Sr3YAu4Al4 (Pm)

Sr3YAu4Al4 was built from CaAuAl (Pnma) by replacing Ca by Sr, then replacing 25% of the Sr by Y in an ordered pattern.

Method
Structure relaxed by r2SCAN in the program VASP. Relaxed separately: PBEsol (VASP) and the machine-learned potential MACE-MPA-0.

Computing times, on virtual CPUs of a shared AMD EPYC server
Method | k-points | One run
r2SCAN (VASP) | 4×7×4 | not given
r2SCAN (GPAW) | 4×7×4 | 5.5 min on 8 CPUs
PBEsol (VASP) | 4×7×4 | not given
v2-sregTM (VASP) | 4×7×4 | not given
MACE-MPA-0 | n/a | under 1 s on 1 CPU
One run is the wall time to compute the 12-atom cell from scratch, at fixed geometry with those k-points, plus any analysis of its bands, orbitals and charges, which differs between methods.

The density of states is a broadened average over interpolated bands, and can be 20% or more from the value at the Fermi level itself.

Structure
data_Sr3YAu4Al4
_symmetry_space_group_name_H-M 'Pm'
_symmetry_Int_Tables_number 6
_cell_length_a 7.575
_cell_length_b 4.627
_cell_length_c 7.825
_cell_angle_alpha 90
_cell_angle_beta 90.51
_cell_angle_gamma 90
loop_
_atom_site_label
_atom_site_fract_x
_atom_site_fract_y
_atom_site_fract_z
Al1 0.6575 0 0.0655
Al2 0.3465 0.5 0.9196
Al3 0.8355 0.5 0.5781
Al4 0.167 0 0.4294
Y1 0.5115 0 0.6916
Sr1 0.4897 0.5 0.3179
Sr2 0.9853 0.5 0.1869
Sr3 0.0129 0 0.814
Au1 0.7916 0 0.4079
Au2 0.2084 0.5 0.6047
Au3 0.691 0.5 0.8841
Au4 0.303 0 0.1005

Properties
Method | Formation energy (eV/atom) | Volume per atom (Å³) | Bulk modulus (GPa) | Density of states within 0.4 eV of E_F (states/eV per atom)
r2SCAN | −0.697 | 22.85 | n/a | 0.50
PBEsol | −0.654 | 22.25 | n/a | 0.54
MACE-MPA-0 | −0.632 | 23.38 | 53 | n/a

It has no band gap in r2SCAN.

Stability
At 0 K, MACE-MPA-0 finds no imaginary vibration in a supercell of 24 atoms. Its r2SCAN energy of mixing from SrAuAl and YAuAl in the Pnma structure is +26 meV/atom.